Orthorhombic Nb3Mo5 from first principles

The starting structure is a calculated one from the Alexandria database (agm003290415).

Structure relaxed by r2SCAN in our DFT code. Relaxed separately: the hybrid HSE06 (our DFT code), PBEsol (our DFT code) and the machine-learned potential PET-OMAD-S.

Computing times, on virtual CPUs of a shared AMD EPYC server
Method | k-points | One run
r2SCAN (our DFT code) | 11×11×11 | 3.3 min on 1 CPU
r2SCAN (VASP) | 11×11×11 | not given
PBEsol (our DFT code) | 11×11×11 | 1.8 min on 1 CPU
MS1 (VASP) | 11×11×11 | not given
r2SCAN+SOC (our DFT code) | 11×11×11 | 1.9 min on 6 CPUs
HSE06 (our DFT code) | 9×9×9 | 53 s on 16 CPUs
HISS (our DFT code) | 9×9×9 | 63 s on 16 CPUs
PET-OMAD-S | n/a | under 1 s on 1 CPU
One run is the wall time to compute the 8-atom cell from scratch, at fixed geometry with those k-points, plus any analysis of its bands, orbitals and charges, which differs between methods.

HSE06 tends to make a metal's bands too wide and its moments too large, so a GGA is often nearer to measurement. The density of states is a broadened average over interpolated bands, and can be 20% or more from the value at the Fermi level itself.

The crystal is orthorhombic (Imm2). Its primitive cell in extended XYZ format, in Å:
8
Lattice="-3.2001 0 0 0 4.5243 0 1.6001 -2.2622 -9.0725" pbc="T T T"
Nb -1.6 2.262 -9.069
Nb -1.6 2.262 -4.618
Nb -1.6 0 -2.368
Mo -1.6 2.262 -0.056
Mo 0 0 -4.649
Mo -1.6 0 -6.854
Mo 0 2.262 -6.869
Mo 0 2.262 -2.284

Property | r2SCAN | HSE06 | PBEsol | PET-OMAD-S
Formation energy (eV/atom) | −0.113 | −0.119 | −0.107 | −0.088
Volume per atom (Å³) | 16.42 | 16.19 | 16.06 | 16.06
Bulk modulus (GPa) | n/a | n/a | 243 | 216
Density of states at E_F (states/eV per atom) | 0.49 | 0.40 | 0.51 | n/a
Shear modulus (GPa) | n/a | n/a | 103 | 73
Debye temperature from elasticity (K) | n/a | n/a | 428 | 363
Highest phonon at Γ (cm⁻¹) | n/a | n/a | 265 | 255

It has no band gap in r2SCAN, and the states at the Fermi level are mainly Mo d and Nb d. It has none in HSE06 or HISS either.

At 0 K, PBEsol finds no imaginary vibration at the zone centre.